Relaxed structures: BaCd2As2

In BaCd2As2, a fraction x of the Ba atoms was replaced by Sr. Every composition used one cell of 10 atoms with 2 of these sites, and the atoms and the lattice relaxed.

BaCd2As2 (C2/m), relaxed in PBEsol (Quantum ESPRESSO):
{"group": "C2/m", "cell": {"a": 7.801, "b": 4.511, "c": 7.619, "beta": 90.04}, "sites": [["As", "4i", 0.1667, 0.5, 0.2614], ["Ba", "2a", 0, 0, 0], ["Cd", "4i", 0.1667, 0.5, 0.6298]]}

BaCd2As2 (C2/m), relaxed in PBE (GPAW):
{"group": "C2/m", "cell": {"a": 7.934, "b": 4.587, "c": 7.762, "beta": 90.03}, "sites": [["As", "4i", 0.1667, 0.5, 0.2634], ["Ba", "2a", 0, 0, 0], ["Cd", "4i", 0.1667, 0.5, 0.6298]]}

BaSrCd4As4 (C2/m), relaxed in PBE (GPAW):
{"group": "C2/m", "cell": {"a": 17.175, "b": 4.556, "c": 7.87, "beta": 117.27}, "sites": [["As", "4i", 0.1284, 0, 0.4574], ["As", "4i", 0.1288, 0.5, 0.9662], ["Ba", "2d", 0, 0.5, 0.5], ["Cd", "4i", 0.184, 0, 0.8499], ["Cd", "4i", 0.1851, 0.5, 0.3529], ["Sr", "2a", 0, 0, 0]]}

SrCd2As2 (C2/m), relaxed in PBEsol (Quantum ESPRESSO):
{"group": "C2/m", "cell": {"a": 7.689, "b": 4.447, "c": 7.338, "beta": 90.02}, "sites": [["As", "4i", 0.1666, 0.5, 0.248], ["Cd", "4i", 0.1668, 0.5, 0.632], ["Sr", "2a", 0, 0, 0]]}

SrCd2As2 (C2/m), relaxed in PBE (GPAW):
{"group": "C2/m", "cell": {"a": 7.809, "b": 4.516, "c": 7.484, "beta": 90.02}, "sites": [["As", "4i", 0.1666, 0.5, 0.2503], ["Cd", "4i", 0.1668, 0.5, 0.6323], ["Sr", "2a", 0, 0, 0]]}
